Relaxed structures: SrRuO3

Shear strain was applied to SrRuO3 between [010] and [100]. The strain is the decrease of the right angle between them, in hundredths of a radian. Indices refer to the conventional cell of the ordered crystal (Imma). Only the atoms relaxed in the strained cells.

SrRuO3 (Imma), +1.5% shear strain between [010] and [100], spin-polarized, relaxed in PBEsol:
{"group": "C2/c", "cell": {"a": 9.447, "b": 5.585, "c": 5.483, "beta": 124.62}, "sites": [["O", "4e", 0, 0.315, 0.75], ["O", "8f", 0.2147, 0.0111, 0.7039], ["Ru", "4c", 0.25, 0.25, 0], ["Sr", "4e", 0, 0.2461, 0.25]]}

SrRuO3 (Imma), +3% shear strain between [010] and [100], spin-polarized, relaxed in PBEsol:
{"group": "C2/c", "cell": {"a": 9.38, "b": 5.585, "c": 5.484, "beta": 124.04}, "sites": [["O", "4e", 0, 0.3126, 0.75], ["O", "8f", 0.217, 0.0209, 0.6967], ["Ru", "4c", 0.25, 0.25, 0], ["Sr", "4e", 0, 0.2473, 0.25]]}

SrRuO3 (Imma), +4.5% shear strain between [010] and [100], spin-polarized, relaxed in PBEsol:
{"group": "C2/c", "cell": {"a": 9.313, "b": 5.585, "c": 5.484, "beta": 123.46}, "sites": [["O", "4e", 0, 0.3106, 0.75], ["O", "8f", 0.2188, 0.0262, 0.6935], ["Ru", "4c", 0.25, 0.25, 0], ["Sr", "4e", 0, 0.248, 0.25]]}
